Relaxed structures from a DFT study of a vacancy on P's site in GaP (F-43m)

They can include metastable forms, forms that only their symmetry keeps from distorting, and reference structures, such as a clean host or a free molecule. Many lattices were held, and may come from another functional.

A supercell with the defect (32 Ga and 31 P atoms, charge +3), relaxed in r2SCAN:
63
Lattice="0 10.9335 0 -10.9335 0 0 0 0 10.9335" pbc="T T T"
Ga -5.431 0.002 0.005
Ga -2.769 2.727 0.005
Ga -10.929 5.5 0.005
Ga -8.205 8.162 0.005
P -1.388 4.121 1.33
P -6.81 9.544 1.33
P -4.099 1.366 1.366
P -6.81 4.121 1.401
P -9.566 6.832 1.366
P -4.099 6.832 1.366
P -1.388 9.544 1.401
Ga -2.769 0.002 2.729
Ga -5.431 2.727 2.729
Ga -8.205 5.5 2.729
Ga -10.929 8.162 2.729
Ga -2.755 5.486 2.752
Ga -5.445 8.176 2.752
Ga -0.292 3.022 3.025
Ga -7.909 10.64 3.025
P -1.388 1.33 4.121
P -6.81 1.401 4.121
P -9.53 4.121 4.121
P -4.102 4.102 4.103
P -6.829 6.829 4.103
P -1.369 6.835 4.103
P -9.601 9.544 4.121
P -4.096 9.562 4.103
Ga -10.929 0.002 5.503
Ga -8.205 2.727 5.502
Ga -2.755 2.75 5.489
Ga -5.461 5.47 5.473
Ga -0.019 5.486 5.489
Ga -8.182 8.176 5.489
Ga -2.739 8.192 5.473
Ga -5.445 10.912 5.489
P -9.566 1.366 6.833
P -4.099 1.366 6.833
P -6.829 4.102 6.83
P -1.369 4.102 6.836
P -9.566 6.832 6.833
P -4.099 6.832 6.833
P -6.829 9.562 6.836
P -1.369 9.562 6.83
Ga -8.205 0.002 8.165
Ga -10.929 2.727 8.165
Ga -5.445 2.75 8.179
Ga -8.181 5.486 8.179
Ga -2.739 5.47 8.195
Ga -5.461 8.192 8.195
Ga -0.019 8.176 8.179
Ga -2.755 10.912 8.179
P -6.81 1.33 9.544
P -1.387 1.401 9.544
P -9.601 4.121 9.544
P -9.53 9.544 9.544
P -4.096 4.102 9.563
P -6.829 6.835 9.563
P -1.369 6.829 9.563
P -4.102 9.562 9.562
Ga -7.909 3.023 10.642
Ga -0.292 10.639 10.642
Ga -5.445 5.486 10.915
Ga -2.755 8.176 10.915

A supercell with the defect (108 Ga and 107 P atoms, charge +3), relaxed in r2SCAN:
215
Lattice="0 16.4002 0 -16.4002 0 0 0 0 16.4002" pbc="T T T"
Ga -10.88 0.009 0.009
Ga -2.787 2.724 0.009
Ga -16.39 5.52 0.009
Ga -13.676 13.613 0.009
P -1.392 4.125 1.333
P -12.274 15.008 1.333
P -9.535 1.367 1.366
P -4.131 1.366 1.367
P -12.274 4.126 1.399
P -6.833 4.106 1.366
P -9.555 6.844 1.374
P -4.111 6.844 1.358
P -15.033 6.865 1.366
P -12.294 9.567 1.366
P -6.833 9.566 1.366
P -1.373 9.566 1.367
P -15.034 12.269 1.367
P -9.555 12.289 1.358
P -4.111 12.288 1.376
P -6.833 15.027 1.367
P -1.393 15.007 1.402
Ga -2.788 0.007 2.726
Ga -10.88 2.724 2.724
Ga -5.485 2.742 2.743
Ga -13.676 5.52 2.724
Ga -8.193 5.471 2.736
Ga -10.928 8.206 2.736
Ga -5.473 8.206 2.739
Ga -0.009 8.218 2.743
Ga -13.658 10.914 2.743
Ga -8.194 10.926 2.739
Ga -2.739 10.926 2.737
Ga -16.392 13.612 2.726
Ga -5.474 13.661 2.737
Ga -8.182 16.39 2.743
Ga -2.772 5.505 2.753
Ga -10.894 13.627 2.753
Ga -0.301 3.032 3.034
Ga -13.367 16.099 3.034
P -1.393 1.331 4.126
P -12.274 1.4 4.125
P -6.833 1.366 4.106
P -15 4.125 4.125
P -9.563 4.104 4.103
P -4.108 4.102 4.103
P -12.296 6.837 4.103
P -6.834 6.835 4.102
P -1.369 6.841 4.103
P -15.034 9.566 4.106
P -9.565 9.565 4.102
P -4.103 9.566 4.103
P -12.298 12.292 4.103
P -6.833 12.297 4.103
P -1.372 12.295 4.105
P -15.069 15.007 4.126
P -9.559 15.03 4.103
P -4.105 15.028 4.105
Ga -16.392 0.007 5.521
Ga -13.676 2.724 5.52
Ga -8.194 2.736 5.471
Ga -2.773 2.752 5.506
Ga -10.93 5.47 5.469
Ga -5.474 5.475 5.476
Ga -0.019 5.505 5.506
Ga -13.664 8.206 5.471
Ga -8.199 8.201 5.471
Ga -2.743 8.206 5.476
Ga -10.924 10.926 5.476
Ga -5.469 10.931 5.472
Ga -0.003 10.926 5.472
Ga -13.648 13.627 5.506
Ga -8.193 13.656 5.476
Ga -2.738 13.662 5.472
Ga -10.894 16.38 5.506
Ga -5.474 16.396 5.472
P -9.555 1.374 6.844
P -4.111 1.357 6.845
P -12.296 4.103 6.837
P -6.834 4.102 6.835
P -1.369 4.102 6.841
P -15.025 6.844 6.844
P -9.567 6.833 6.833
P -4.103 6.835 6.836
P -12.298 9.565 6.835
P -6.834 9.566 6.835
P -1.37 9.566 6.836
P -15.042 12.288 6.845
P -9.565 12.297 6.836
P -4.101 12.299 6.834
P -12.298 15.03 6.841
P -6.833 15.03 6.836
P -1.372 15.028 6.838
P -15.034 1.366 6.864
Ga -10.928 2.736 8.206
Ga -5.473 2.74 8.206
Ga -0.009 2.742 8.219
Ga -13.663 5.471 8.206
Ga -8.198 5.472 8.201
Ga -2.743 5.475 8.207
Ga -10.928 8.201 8.201
Ga -5.47 8.202 8.203
Ga -0.006 8.206 8.207
Ga -13.66 10.927 8.206
Ga -8.197 10.93 8.203
Ga -2.739 10.931 8.202
Ga -10.924 13.657 8.207
Ga -5.469 13.661 8.202
Ga -0.003 13.661 8.207
Ga -13.657 16.39 8.219
Ga -8.194 16.393 8.207
Ga -2.739 16.396 8.207
P -12.294 1.366 9.566
P -6.833 1.366 9.567
P -1.373 1.366 9.567
P -15.033 4.106 9.566
P -9.564 4.102 9.565
P -4.102 4.102 9.568
P -12.297 6.835 9.565
P -6.833 6.834 9.567
P -1.369 6.835 9.568
P -15.033 9.566 9.567
P -9.565 9.566 9.567
P -4.102 9.566 9.567
P -12.298 12.297 9.568
P -6.834 12.298 9.567
P -1.37 12.297 9.567
P -15.034 15.027 9.567
P -9.565 15.03 9.568
P -4.103 15.03 9.567
Ga -13.657 2.743 10.914
Ga -8.193 2.74 10.927
Ga -2.738 2.736 10.927
Ga -10.923 5.477 10.925
Ga -5.467 5.472 10.932
Ga -0.002 5.471 10.927
Ga -13.659 8.206 10.926
Ga -8.196 8.203 10.93
Ga -2.738 8.201 10.932
Ga -10.928 10.932 10.932
Ga -5.47 10.93 10.931
Ga -0.006 10.926 10.927
Ga -13.663 13.662 10.927
Ga -8.199 13.662 10.932
Ga -2.743 13.657 10.927
Ga -10.928 16.397 10.927
Ga -5.473 16.393 10.927
Ga -0.009 16.39 10.915
P -15.033 1.367 12.268
P -9.555 1.359 12.289
P -4.111 1.374 12.289
P -12.296 4.103 12.291
P -6.832 4.102 12.298
P -1.37 4.104 12.296
P -15.04 6.844 12.289
P -9.563 6.836 12.297
P -4.099 6.833 12.3
P -12.297 9.568 12.298
P -6.833 9.566 12.299
P -1.369 9.565 12.298
P -15.025 12.289 12.289
P -9.567 12.3 12.3
P -4.103 12.297 12.298
P -12.296 15.03 12.296
P -6.834 15.03 12.298
P -1.369 15.03 12.292
Ga -13.676 0.009 13.613
Ga -16.39 2.724 13.613
Ga -10.893 2.754 13.627
Ga -13.646 5.506 13.627
Ga -0.019 13.627 13.628
Ga -2.772 16.38 13.628
Ga -5.473 2.736 13.662
Ga -8.192 5.477 13.656
Ga -2.736 5.469 13.664
Ga -10.923 8.208 13.656
Ga -5.467 8.201 13.661
Ga -0.002 8.206 13.662
Ga -13.663 10.927 13.662
Ga -8.198 10.932 13.661
Ga -2.742 10.926 13.657
Ga -10.93 13.663 13.664
Ga -5.474 13.657 13.657
Ga -8.193 16.397 13.662
P -12.274 1.333 15.007
P -6.833 1.366 15.027
P -1.392 1.4 15.008
P -15.066 4.126 15.007
P -9.558 4.103 15.03
P -4.103 4.103 15.03
P -12.296 6.842 15.03
P -6.832 6.835 15.03
P -1.37 6.837 15.029
P -15.033 9.567 15.027
P -9.564 9.568 15.03
P -4.102 9.565 15.031
P -12.296 12.296 15.03
P -6.834 12.298 15.031
P -1.369 12.292 15.031
P -15 15.008 15.008
P -9.563 15.03 15.03
P -4.108 15.03 15.031
Ga -13.366 3.033 16.1
Ga -0.301 16.099 16.101
Ga -8.181 2.743 16.39
Ga -10.893 5.506 16.379
Ga -5.472 5.471 16.397
Ga -13.657 8.219 16.39
Ga -8.193 8.206 16.393
Ga -2.738 8.206 16.397
Ga -10.928 10.927 16.397
Ga -5.473 10.927 16.393
Ga -0.009 10.914 16.391
Ga -2.773 13.627 16.381
Ga -8.194 13.662 16.397
Ga -5.485 16.39 16.391

A supercell with the defect (32 Ga and 31 P atoms, charge +3), relaxed in HSE06 with r2SCAN's correction to the forces for the k-mesh:
63
Lattice="0 10.9251 0 -10.9251 0 0 0 0 10.9251" pbc="T T T"
Ga -5.427 0.002 0.004
Ga -2.768 2.725 0.005
Ga -10.921 5.496 0.004
Ga -8.198 8.155 0.005
P -1.389 4.12 1.329
P -6.803 9.534 1.329
P -4.096 1.364 1.365
P -6.803 4.12 1.401
P -9.559 6.827 1.365
P -4.096 6.827 1.365
P -1.389 9.534 1.401
Ga -2.767 0.002 2.727
Ga -5.427 2.725 2.727
Ga -8.198 5.496 2.727
Ga -2.753 5.483 2.749
Ga -10.921 8.156 2.727
Ga -5.44 8.169 2.749
Ga -0.3 3.029 3.032
Ga -7.893 10.623 3.032
P -1.389 1.329 4.121
P -6.803 1.401 4.12
P -9.522 4.12 4.12
P -4.098 4.099 4.1
P -6.824 6.824 4.1
P -1.368 6.83 4.099
P -9.594 9.534 4.12
P -4.093 9.555 4.099
Ga -10.92 0.002 5.498
Ga -8.198 2.725 5.499
Ga -2.754 2.746 5.485
Ga -5.457 5.466 5.468
Ga -0.017 5.483 5.485
Ga -8.177 8.169 5.485
Ga -2.737 8.186 5.468
Ga -5.44 10.905 5.485
P -9.559 1.364 6.828
P -4.096 1.365 6.828
P -6.824 4.099 6.825
P -1.368 4.099 6.83
P -9.558 6.827 6.828
P -4.096 6.827 6.827
P -6.824 9.555 6.83
P -1.368 9.555 6.825
Ga -8.198 0.002 8.158
Ga -10.921 2.725 8.158
Ga -5.44 2.746 8.172
Ga -8.177 5.482 8.172
Ga -2.737 5.466 8.189
Ga -5.457 8.186 8.189
Ga -0.017 8.169 8.172
Ga -2.753 10.905 8.172
P -6.803 1.329 9.535
P -1.389 1.401 9.535
P -9.594 4.12 9.535
P -9.522 9.534 9.535
P -4.094 4.099 9.555
P -6.824 6.829 9.555
P -1.368 6.824 9.555
P -4.098 9.555 9.555
Ga -7.894 3.029 10.625
Ga -0.3 10.622 10.625
Ga -5.44 5.482 10.908
Ga -2.754 8.169 10.908

A supercell with the defect (32 Ga and 31 P atoms, charge +3), relaxed in PBEsol with r2SCAN's correction to the forces for the k-mesh:
63
Lattice="0 10.9486 0 -10.9486 0 0 0 0 10.9486" pbc="T T T"
Ga -5.437 0.002 0.004
Ga -2.775 2.732 0.004
Ga -10.945 5.51 0.004
Ga -8.215 8.172 0.004
P -1.392 4.131 1.328
P -6.816 9.554 1.328
P -4.104 1.368 1.368
P -6.816 4.131 1.407
P -9.579 6.843 1.368
P -4.105 6.842 1.368
P -1.394 9.553 1.409
Ga -2.776 0 2.735
Ga -5.437 2.731 2.733
Ga -8.215 5.51 2.733
Ga -10.946 8.171 2.735
Ga -2.758 5.492 2.755
Ga -5.454 8.189 2.755
Ga -0.297 3.029 3.034
Ga -7.917 10.65 3.034
P -1.394 1.327 4.131
P -6.816 1.407 4.13
P -9.539 4.131 4.13
P -4.107 4.109 4.109
P -6.837 6.84 4.109
P -1.372 6.843 4.11
P -9.62 9.553 4.131
P -4.103 9.574 4.11
Ga -10.946 0 5.513
Ga -8.215 2.732 5.512
Ga -2.758 2.752 5.495
Ga -5.469 5.477 5.48
Ga -0.017 5.492 5.495
Ga -8.194 8.189 5.495
Ga -2.743 8.203 5.481
Ga -5.454 10.929 5.495
P -9.579 1.368 6.841
P -4.105 1.367 6.842
P -6.837 4.109 6.84
P -1.372 4.109 6.844
P -9.579 6.842 6.842
P -4.105 6.841 6.842
P -6.837 9.575 6.844
P -1.372 9.574 6.841
Ga -8.215 0.002 8.174
Ga -10.945 2.731 8.174
Ga -5.454 2.753 8.191
Ga -8.193 5.493 8.191
Ga -2.742 5.477 8.206
Ga -5.469 8.204 8.206
Ga -0.017 8.189 8.192
Ga -2.758 10.929 8.192
P -6.816 1.328 9.553
P -1.393 1.407 9.553
P -9.618 4.131 9.553
P -4.102 4.109 9.574
P -6.837 6.844 9.575
P -1.372 6.84 9.575
P -9.539 9.554 9.553
P -4.107 9.575 9.575
Ga -7.916 3.031 10.653
Ga -0.297 10.65 10.654
Ga -5.454 5.493 10.931
Ga -2.758 8.189 10.931
